Relaxed structures: Ca2FeMoSb4

In Ca2FeMoSb4 at 6 GPa, every Fe atom was replaced by Mn or Ni. Each began in the structure of Ca2FeMoSb4, and the atoms and the lattice relaxed at 6 GPa within its symmetry.

Ca2MnMoSb4 (P-4m2), at 6 GPa, spin-polarized, relaxed in PBE (VASP) (doubtful):
{"group": "P-4m2", "cell": {"a": 4.183, "c": 10.374}, "sites": [["Ca", "2g", 0, 0.5, 0.7345], ["Mn", "1b", 0.5, 0.5, 0], ["Mo", "1a", 0, 0, 0], ["Sb", "1c", 0.5, 0.5, 0.5], ["Sb", "1d", 0, 0, 0.5], ["Sb", "2g", 0, 0.5, 0.1657]]}

Ca2NiMoSb4 (P-4m2), at 6 GPa, relaxed in PBE (VASP):
{"group": "P-4m2", "cell": {"a": 4.238, "c": 9.96}, "sites": [["Ca", "2g", 0, 0.5, 0.7428], ["Mo", "1a", 0, 0, 0], ["Ni", "1b", 0.5, 0.5, 0], ["Sb", "1c", 0.5, 0.5, 0.5], ["Sb", "1d", 0, 0, 0.5], ["Sb", "2g", 0, 0.5, 0.1566]]}
